Monoclinic BaZrAl4SiGe3 from first principles

BaZrAl4SiGe3 was derived from BaZrAl4Ge4 (P2/m; itself made from LaAl2Ge2 by substitution) by replacing 25% of the Ge by Si in an ordered pattern.

PBE: plane-wave DFT (VASP), gave the structure
MACE-MPA-0: machine-learned potential, relaxed for itself

Computing times, on virtual CPUs of a shared server
Method | k-points | One run
PBE (VASP) | 5×8×5 | 4.5 min on 2 CPUs
MACE-MPA-0 | n/a | under 1 s on 1 CPU
One run is the wall time to compute the 10-atom cell from scratch, at fixed geometry with those k-points, plus any analysis of its bands, orbitals and charges, which differs between methods.

The density of states is a broadened average over interpolated bands, and can be 20% or more from the value at the Fermi level itself. A review of the runs doubts the density of states, as the k-mesh, or the interpolation on it, may be too coarse.

The crystal is monoclinic (Pm). Its primitive cell in extended XYZ format, in Å:
10
Lattice="0 7.0047 0.0073 4.2242 0 0 0 0.0734 -7.3649" pbc="T T T"
Al 2.112 4.621 -6.064
Al 0 2.729 -4.887
Al 0 4.3 -2.471
Al 2.112 2.431 -1.259
Si 2.112 2.061 -6.017
Ge 0 5.385 -4.735
Ge 0 1.686 -2.605
Ge 2.112 5.024 -1.329
Zr 2.112 0.112 -3.756
Ba 0 0.074 -7.356

Formation energy (eV/atom): PBE gives −0.222, MACE-MPA-0 gives −0.229
Volume per atom (Å³): PBE gives 21.79, MACE-MPA-0 gives 21.70
Bulk modulus (GPa): MACE-MPA-0 gives 66
Density of states within 0.4 eV of E_F (states/eV per atom): PBE gives 0.38

It has no band gap in PBE.

At 0 K, MACE-MPA-0 finds no imaginary vibration in a supercell of 20 atoms. Its PBE energy of mixing from BaZrAl4Ge4 and BaZrAl4Si4 in the P2/m structure is +4 meV/atom.